Relaxed structures: ScBN2

In ScBN2, every N atom was replaced by P, As or Sb. Each began in the structure of ScBN2, and the atoms and the lattice relaxed within its symmetry.

ScBN2 (Cm), unstable to distortion according to a learned potential, relaxed in PBE:
{"group": "Cm", "cell": {"a": 13.656, "b": 2.688, "c": 7.053, "beta": 105.09}, "sites": [["B", "2a", 0.055, 0.5, 0.1247], ["B", "2a", 0.1321, 0, 0.4353], ["B", "2a", 0.202, 0, 0.665], ["N", "2a", 0.0231, 0, 0.0237], ["N", "2a", 0.1081, 0.5, 0.331], ["N", "2a", 0.2388, 0.5, 0.7638], ["N", "2a", 0.288, 0, 0.1869], ["N", "2a", 0.3582, 0.5, 0.2063], ["N", "2a", 0.4138, 0, 0.6346], ["Sc", "2a", 0.0208, 0, 0.7165], ["Sc", "2a", 0.301, 0.5, 0.4631], ["Sc", "2a", 0.359, 0, 0.949]]}
